Relaxed structures: TiMoC

In TiMoC, every Mo atom was replaced by V or W. Each began in the structure of TiMoC, and the atoms and the lattice relaxed within its symmetry.

TiMoC (Cm), relaxed in PBEsol (our DFT code):
{"group": "Cm", "cell": {"a": 5.199, "b": 8.992, "c": 4.733, "beta": 90.33}, "sites": [["C", "2a", 0.0048, 0, 0.0012], ["C", "4b", 0.0033, 0.3334, 0.5003], ["Mo", "2a", 0.3359, 0, 0.26], ["Mo", "4b", 0.1676, 0.1684, 0.7459], ["Ti", "2a", 0.1589, 0.5, 0.7639], ["Ti", "4b", 0.3293, 0.3311, 0.2414]]}

TiMoC (Cm), relaxed in LAK (VASP):
{"group": "Cm", "cell": {"a": 5.292, "b": 9.143, "c": 4.8, "beta": 90.28}, "sites": [["C", "2a", 0.0071, 0, 0.0009], ["C", "4b", 0.0023, 0.3333, 0.5005], ["Mo", "2a", 0.3375, 0, 0.26], ["Mo", "4b", 0.1678, 0.1692, 0.7464], ["Ti", "2a", 0.1582, 0.5, 0.7657], ["Ti", "4b", 0.3285, 0.331, 0.2398]]}

TiVC (Cm), relaxed in PBEsol (our DFT code):
{"group": "Cm", "cell": {"a": 5.057, "b": 8.804, "c": 4.693, "beta": 90.14}, "sites": [["C", "2a", 0.4729, 0.5, 0.9946], ["C", "4b", 0.0052, 0.3337, 0.5051], ["Ti", "2a", 0.3376, 0, 0.7623], ["Ti", "4b", 0.1699, 0.1673, 0.2428], ["V", "2a", 0.1644, 0.5, 0.269], ["V", "4b", 0.3375, 0.3302, 0.7392]]}

TiVC (Cm), relaxed in LAK (VASP):
{"group": "Cm", "cell": {"a": 5.138, "b": 8.966, "c": 4.763, "beta": 90.24}, "sites": [["C", "2a", 0.4688, 0.5, 0.9939], ["C", "4b", 0.0074, 0.3342, 0.5058], ["Ti", "2a", 0.3366, 0, 0.7634], ["Ti", "4b", 0.1706, 0.1667, 0.2432], ["V", "2a", 0.1621, 0.5, 0.2665], ["V", "4b", 0.3383, 0.329, 0.7391]]}

TiWC (Cm), relaxed in PBEsol (our DFT code):
{"group": "Cm", "cell": {"a": 5.205, "b": 9.003, "c": 4.73, "beta": 90.35}, "sites": [["C", "2a", 0.0045, 0, 0.0017], ["C", "4b", 0.0039, 0.3333, 0.4997], ["Ti", "2a", 0.1597, 0.5, 0.7647], ["Ti", "4b", 0.3288, 0.331, 0.2401], ["W", "2a", 0.3351, 0, 0.2604], ["W", "4b", 0.1677, 0.1685, 0.7468]]}

TiWC (Cm), relaxed in LAK (VASP):
{"group": "Cm", "cell": {"a": 5.277, "b": 9.122, "c": 4.778, "beta": 90.39}, "sites": [["C", "2a", 0.0088, 0, 0.0008], ["C", "4b", 0.0023, 0.3331, 0.5006], ["Ti", "2a", 0.1593, 0.5, 0.7676], ["Ti", "4b", 0.3274, 0.3312, 0.2371], ["W", "2a", 0.3365, 0, 0.2626], ["W", "4b", 0.1681, 0.1695, 0.7468]]}
